Relaxed structures: InGa6P3As4

In InGa6P3As4, every P atom was replaced by N or Sb. Each began in the structure of InGa6P3As4, and the atoms and the lattice relaxed within its symmetry.

InGa6N3As4 (R3m), relaxed in PBEsol (VASP):
{"group": "R3m", "cell": {"a": 3.708, "c": 64.12}, "sites": [["As", "3a", 0, 0, 0.2575], ["As", "3a", 0, 0, 0.3879], ["As", "3a", 0, 0, 0.5379], ["As", "3a", 0, 0, 0.8182], ["Ga", "3a", 0, 0, 0.0003], ["Ga", "3a", 0, 0, 0.1358], ["Ga", "3a", 0, 0, 0.2958], ["Ga", "3a", 0, 0, 0.5757], ["Ga", "3a", 0, 0, 0.7053], ["Ga", "3a", 0, 0, 0.8558], ["In", "3a", 0, 0, 0.4288], ["N", "3a", 0, 0, 0.1057], ["N", "3a", 0, 0, 0.6751], ["N", "3a", 0, 0, 0.9702]]}

InGa6Sb3As4 (R3m), relaxed in PBEsol (VASP):
{"group": "R3m", "cell": {"a": 4.184, "c": 72.067}, "sites": [["As", "3a", 0, 0, 0.1748], ["As", "3a", 0, 0, 0.4637], ["As", "3a", 0, 0, 0.6087], ["As", "3a", 0, 0, 0.7526], ["Ga", "3a", 0, 0, 0.0023], ["Ga", "3a", 0, 0, 0.1405], ["Ga", "3a", 0, 0, 0.2856], ["Ga", "3a", 0, 0, 0.4296], ["Ga", "3a", 0, 0, 0.7186], ["Ga", "3a", 0, 0, 0.8515], ["In", "3a", 0, 0, 0.5724], ["Sb", "3a", 0, 0, 0.0388], ["Sb", "3a", 0, 0, 0.3224], ["Sb", "3a", 0, 0, 0.8883]]}
